Relaxed structures: CaZrIn3Sn3

One point defect at a time was put into CaZrIn3Sn3: Ca vacancy; Sn interstitial. The perfect cell has 32 atoms. Its lattice was held, and the atoms relaxed.

A neutral Ca vacancy in CaZrIn3Sn3 (P4mm), 32-atom cell, relaxed in PBE (VASP):
{"group": "I4mm", "cell": {"a": 9.167, "c": 19.278}, "sites": [["Ca", "2a", 0, 0, 0.4966], ["Ca", "4b", 0, 0.5, 0.4968], ["In", "8c", 0.233, 0.233, 0.0021], ["In", "8d", 0, 0.2458, 0.1266], ["In", "8d", 0, 0.2514, 0.6267], ["Sn", "8c", 0.2497, 0.2497, 0.7453], ["Sn", "8d", 0, 0.2453, 0.8737], ["Sn", "8d", 0, 0.2506, 0.3709], ["Zr", "2a", 0, 0, 0.2555], ["Zr", "2a", 0, 0, 0.7594], ["Zr", "4b", 0, 0.5, 0.2584]]}

A neutral Sn interstitial in CaZrIn3Sn3 (P4mm), 32-atom cell, relaxed in PBE (VASP):
33
Lattice="0 9.167 0 -9.167 0 0 4.5835 4.5835 9.6391" pbc="T T T"
In -6.93 6.853 0.223
In -2.346 6.903 0.186
In -6.93 2.303 0.397
In -4.127 2.298 2.007
In -0.565 2.298 2.007
In -4.691 6.91 2.508
In -0.001 6.91 2.508
In -2.346 9.103 2.464
In -6.93 4.57 2.608
In -2.346 4.778 2.552
In -6.93 9.175 2.668
Sn -5.518 2.438 4.49
Sn 0.826 2.438 4.49
Sn -2.346 2.382 4.752
Sn -2.346 7.193 4.802
Sn 2.237 6.66 4.924
Zr -4.319 5.049 5.13
Zr -0.373 5.049 5.13
Zr -4.81 8.804 5.105
Zr 0.118 8.804 5.105
Sn 2.237 4.496 7.094
Sn 2.237 9.211 7.235
Sn -2.346 9.302 7.202
Sn -4.601 11.476 7.258
Sn -0.091 11.476 7.258
Sn -2.346 4.595 7.354
Sn -4.493 6.922 7.433
Sn -0.199 6.922 7.433
In 2.237 6.811 9.213
Ca -0.015 9.243 9.593
Ca 4.49 9.243 9.593
Ca -4.606 13.69 9.59
Ca -0.087 13.69 9.59
